Relaxed structures: NaLiAsPN4

Films of NaLiAsPN4 with (100) faces were cut to different thicknesses. Each has the bulk's composition, and bare surfaces. Indices refer to the conventional cell of the ordered crystal (I-4). The in-plane lattice was held at the bulk's, and all atoms relaxed.

The (100) surface of NaLiAsPN4 (I-4), 4.9 Å film, relaxed in PBEsol (VASP):
16
Lattice="4.9471 0 0 0 7.1428 0 0 0 17.7246" pbc="T T F"
Na 4.822 1.832 6.818
N 0.899 4.044 6.966
N 4.805 6.726 6.979
P 4.942 5.217 7.579
As 2.491 3.443 7.654
Li 2.836 6.731 8.007
N 0.769 6.526 8.327
N 3.586 4.766 8.393
N 3.834 1.195 9.331
N 1.705 2.955 9.397
Li 4.585 3.159 9.718
P 2.478 1.646 10.146
As 4.93 7.014 10.071
N 2.615 3.155 10.745
N 1.575 0.473 10.759
Na 2.599 5.404 10.907

The (100) surface of NaLiAsPN4 (I-4), 7.4 Å film, relaxed in PBEsol (VASP):
24
Lattice="4.9471 0 0 0 7.1428 0 0 0 20.1981" pbc="T T F"
N 1.315 4.678 6.832
N 4.341 6.557 6.769
Na 4.91 1.687 7.245
As 2.534 3.53 7.547
P 0.109 5.424 7.64
Li 2.624 6.788 7.791
N 3.966 4.4 8.375
N 0.892 6.255 8.864
N 1.663 2.746 8.989
N 3.621 0.987 9.252
As 0 0.085 10.099
P 2.474 1.834 10.099
Li 0 3.4 10.099
Na 2.474 5.005 10.099
N 1.326 0.987 10.947
N 3.284 2.746 11.209
N 4.055 6.255 11.334
N 0.981 4.4 11.823
Li 2.323 6.788 12.407
P 4.838 5.424 12.558
As 2.413 3.53 12.651
Na 0.037 1.687 12.953
N 3.632 4.678 13.366
N 0.606 6.557 13.429

The (100) surface of NaLiAsPN4 (I-4), 9.9 Å film, relaxed in PBEsol (VASP):
32
Lattice="4.9471 0 0 0 7.1428 0 0 0 22.6716" pbc="T T F"
Li 2.445 6.191 6.051
N 4.24 6.53 6.519
N 1.259 4.74 6.744
Na 4.782 1.527 7.339
P 4.887 5.537 7.517
As 2.315 3.81 7.807
N 3.973 4.213 8.179
N 1.597 2.612 8.893
N 0.656 6.032 8.945
N 3.685 1.004 9.313
Li 0.011 3.631 9.979
As 0.02 0.072 10.138
P 2.519 1.834 10.077
Na 2.552 5.585 10.137
N 1.417 0.939 10.909
N 3.26 2.887 11.095
N 4.161 6.459 11.577
N 1.057 4.51 11.763
Na 4.869 2.013 12.534
As 2.453 3.643 12.534
P 4.902 5.405 12.595
Li 2.462 0.06 12.692
N 3.735 4.575 13.359
N 1.818 2.46 13.727
N 0.877 6.184 13.779
N 3.448 0.641 14.493
As 0.159 0.238 14.865
P 2.534 1.965 15.154
Na 2.638 5.099 15.333
N 1.214 1.168 15.928
N 3.18 2.959 16.152
Li 0.028 2.619 16.62

The (100) surface of NaLiAsPN4 (I-4), 12.4 Å film, relaxed in PBEsol (VASP):
40
Lattice="4.9471 0 0 0 7.1428 0 0 0 25.1451" pbc="T T F"
Li 2.437 6.099 5.977
N 4.226 6.466 6.453
N 1.25 4.681 6.732
Na 4.819 1.446 7.33
P 4.884 5.515 7.489
As 2.322 3.786 7.818
N 3.964 4.245 8.232
N 0.68 6.107 8.856
N 1.598 2.655 8.969
N 3.69 1.048 9.313
Li 4.938 3.584 10.036
As 0.005 0.058 10.106
P 2.513 1.826 10.118
Na 2.519 5.576 10.067
N 1.411 0.895 10.902
N 3.269 2.796 11.213
N 4.123 6.361 11.478
N 1.125 4.569 11.744
Li 2.474 0.028 12.573
Na 0 1.829 12.573
As 2.474 3.694 12.573
P 0 5.453 12.573
N 3.822 4.569 13.401
N 0.824 6.361 13.667
N 1.678 2.796 13.932
N 3.536 0.895 14.243
As 4.942 0.058 15.04
P 2.434 1.826 15.028
Li 0.009 3.584 15.109
Na 2.428 5.576 15.079
N 1.257 1.048 15.832
N 3.35 2.655 16.176
N 4.267 6.107 16.289
N 0.983 4.245 16.913
As 2.625 3.786 17.328
P 0.063 5.515 17.656
Na 0.128 1.446 17.815
N 3.697 4.681 18.413
N 0.721 6.466 18.692
Li 2.51 6.099 19.168
